Relaxed structures: Mg3Cd3Zn2S8

In Mg3Cd3Zn2S8, every Cd atom was replaced by Be, Hg or Pb. Each began in the structure of Mg3Cd3Zn2S8, and the atoms and the lattice relaxed within its symmetry.

Mg3Cd3Zn2S8 (C2/m), unstable to distortion according to a learned potential, relaxed in r2SCAN (VASP):
{"group": "C2/m", "cell": {"a": 24.468, "b": 3.717, "c": 6.459, "beta": 95.06}, "sites": [["Cd", "2b", 0, 0.5, 0], ["Cd", "4i", 0.127, 0, 0.8769], ["Mg", "2c", 0, 0, 0.5], ["Mg", "4i", 0.1281, 0.5, 0.3772], ["S", "4i", 0.062, 0.5, 0.6757], ["S", "4i", 0.0656, 0, 0.2013], ["S", "4i", 0.1912, 0, 0.5605], ["S", "4i", 0.1932, 0.5, 0.0746], ["Zn", "4i", 0.2493, 0.5, 0.7491]]}

Mg3Hg3Zn2S8 (C2/m), unstable to distortion according to a learned potential, relaxed in PBE (VASP):
{"group": "C2/m", "cell": {"a": 27.662, "b": 3.743, "c": 6.647, "beta": 93.01}, "sites": [["Hg", "2b", 0, 0.5, 0], ["Hg", "4i", 0.1224, 0, 0.0499], ["Mg", "2c", 0, 0, 0.5], ["Mg", "4i", 0.1354, 0.5, 0.5664], ["S", "4i", 0.0442, 0.5, 0.3137], ["S", "4i", 0.0859, 0, 0.7184], ["S", "4i", 0.1752, 0, 0.3445], ["S", "4i", 0.2093, 0.5, 0.8254], ["Zn", "4i", 0.2369, 0.5, 0.1819]]}

Mg3Pb3Zn2S8 (C2/m), unstable to distortion according to a learned potential, relaxed in PBE (VASP):
{"group": "C2/m", "cell": {"a": 25.357, "b": 3.814, "c": 7.122, "beta": 96.42}, "sites": [["Mg", "2c", 0, 0, 0.5], ["Mg", "4i", 0.1267, 0.5, 0.3931], ["Pb", "2b", 0, 0.5, 0], ["Pb", "4i", 0.1311, 0, 0.8962], ["S", "4i", 0.0614, 0.5, 0.6643], ["S", "4i", 0.0674, 0, 0.2346], ["S", "4i", 0.1915, 0, 0.5754], ["S", "4i", 0.194, 0.5, 0.1382], ["Zn", "4i", 0.2403, 0, 0.3002]]}

Mg3Pb3Zn2S8 (C2/m), held on the lattice of Mg3Cd3Zn2S8, relaxed in r2SCAN (VASP):
{"group": "C2/m", "cell": {"a": 24.469, "b": 3.717, "c": 6.457, "beta": 95.04}, "sites": [["Mg", "2c", 0, 0, 0.5], ["Mg", "4i", 0.1313, 0.5, 0.3787], ["Pb", "2b", 0, 0.5, 0], ["Pb", "4i", 0.1295, 0, 0.8791], ["S", "4i", 0.0613, 0.5, 0.6513], ["S", "4i", 0.0693, 0, 0.2282], ["S", "4i", 0.1933, 0, 0.546], ["S", "4i", 0.1991, 0.5, 0.0917], ["Zn", "4i", 0.2488, 0.5, 0.7418]]}

Mg3Pb3Zn2S8 (C2/m), held on the lattice of Mg3Cd3Zn2S8, relaxed in PBE (VASP):
{"group": "C2/m", "cell": {"a": 24.647, "b": 3.741, "c": 6.508, "beta": 95.12}, "sites": [["Mg", "2c", 0, 0, 0.5], ["Mg", "4i", 0.1314, 0.5, 0.3785], ["Pb", "2b", 0, 0.5, 0], ["Pb", "4i", 0.1295, 0, 0.8786], ["S", "4i", 0.0613, 0.5, 0.6511], ["S", "4i", 0.0693, 0, 0.2281], ["S", "4i", 0.1934, 0, 0.5457], ["S", "4i", 0.1991, 0.5, 0.0919], ["Zn", "4i", 0.2486, 0.5, 0.743]]}
